DyCoTl (Pnma)

The starting structure is that of DyCoSn (Pnma), with Sn replaced by Tl.

Method
VASP relaxed the atoms and the lattice in PBE, with PBE PAW potentials (Co, Dy_3, Tl_d), a 520 eV cutoff, Gaussian smearing of 0.1 eV and 4×6×4 k-points along the computed cell's own vectors. The spins are collinear and spin–orbit coupling is left out, so no moment has an orbital part. An atom's moment is the part within a sphere round it, so the atoms' moments needn't add up to the cell's.

Computing times, on virtual CPUs of a shared Intel Xeon server
Method | k-points | Work | Runs | Total CPU time
PBE (VASP) | 4×6×4 | 1 cell of 12 atoms, relaxed | 7 | 9.2 h
A total includes any relaxation, mostly from another method's geometry, and further runs for band edges, spin states, other properties or references, whose cells and meshes can differ.

The 4f electrons of Dy are frozen in the core, as in Dy³⁺, so no computed moment includes theirs. By Hund's rules the free ion has 10 μB, from spin and orbit together, and a crystal's field can lower that. The PBE formation energy is against the pure elements, each relaxed by the same method, and has no fitted corrections. In a test on known compounds, such values lay typically 0.05 eV per atom from measured enthalpies, and over 0.18 in one case of ten. It doesn't show whether the crystal is stable against other compounds.

Structure
The crystal is orthorhombic, Pnma (No. 62), with a = 7.383 Å, b = 4.783 Å, c = 7.150 Å. These and the sites are of the conventional cell, and the computed one has 12 atoms.

Element | Site | Position | Spin moment in PBE, without the 4f electrons of Dy (μB)
Co | 4c | 0.1492, 1/4, 0.9552 | 0.00
Dy | 4c | 0.4695, 1/4, 0.2058 | 0.00
Tl | 4c | 0.2079, 3/4, 0.1134 | 0.00

Results
Property | Method and value
Net spin moment of the 12-atom cell, without the 4f electrons of Dy | PBE gives 0.00 μB
Formation energy | PBE gives −0.073 eV/atom
Volume | PBE gives 21.04 Å³ per atom

In PBE the state given has no atom with a moment of 0.1 μB or more, and no gap or one of under 0.1 eV. Its spins started with sizes of 2.5 μB on Co. The crystal was first relaxed from a start with parallel spins, and two other patterns of signs were then tried at that geometry. Both ended with much the same moments as the first. An order that wasn't tried may lie lower. The relaxation kept the symmetry of the atoms and their starting spins. Any distortions of under 0.02 Å were then averaged out.